Crystal record: W4RuRhAg2 (Pmma)

This crystal was derived from W2RuNi (P4/mmm) by replacing Ni by Ag, then making a 2 + 2 superlattice of Ru and Rh (110) planes.

Method
The geometry is from r2SCAN (VASP, 450 eV cutoff) under symmetry constraints. Values from PBEsol (Quantum ESPRESSO) and the machine-learned potential PET-MAD-S 1.6 follow a separate relaxation.

Computing times, on virtual CPUs of a shared Intel Xeon server
Method | k-points | One run
r2SCAN (VASP) | 7×5×3 | not given
r2SCAN (GPAW) | 7×5×3 | 4.3 min on 8 CPUs
PBEsol (Quantum ESPRESSO) | 7×5×3 | not given
v2-sregTM (VASP) | 7×5×3 | not given
PET-MAD-S 1.6 | n/a | under 1 s on 1 CPU
One run is the wall time to compute the 16-atom cell from scratch, at fixed geometry with those k-points, plus any analysis of its bands, orbitals and charges, which differs between methods.

A machine-learned potential finds that this structure, once disturbed, distorts and gains at least 7 meV per atom. The density of states is a broadened average over interpolated bands, and can be 20% or more from the value at the Fermi level itself.

Structure
The crystal is orthorhombic (Pmma). Its primitive cell in extended XYZ format, in Å:
16
Lattice="4.0945 0 0 0 5.4766 0 0 0 10.9595" pbc="T T T"
Ag 0 0 0.006
Ag 0 0 5.478
Ag 0 2.738 2.734
Ag 0 2.738 8.222
Rh 0 2.738 0.024
Rh 0 0 2.716
Ru 0 2.738 5.458
Ru 0 0 8.242
W 2.047 1.369 1.37
W 2.047 1.369 6.85
W 2.047 4.081 4.127
W 2.047 4.134 9.572
W 2.047 4.107 1.37
W 2.047 4.107 6.85
W 2.047 1.395 4.127
W 2.047 1.343 9.572

Properties
Property | r2SCAN | PBEsol | PET-MAD-S 1.6
Formation energy (eV/atom) | 0.446 | 0.371 | 0.511
Volume per atom (Å³) | 15.36 | 15.08 | 15.28
Bulk modulus (GPa) | n/a | n/a | 242
Density of states within 0.4 eV of E_F (states/eV per atom) | 0.70 | 0.74 | n/a

It has no band gap in r2SCAN.

Stability
At 0 K, PET-MAD-S 1.6 finds it unstable, with imaginary vibration at the zone centre (down to 47i cm⁻¹). In r2SCAN it is unstable against its elements.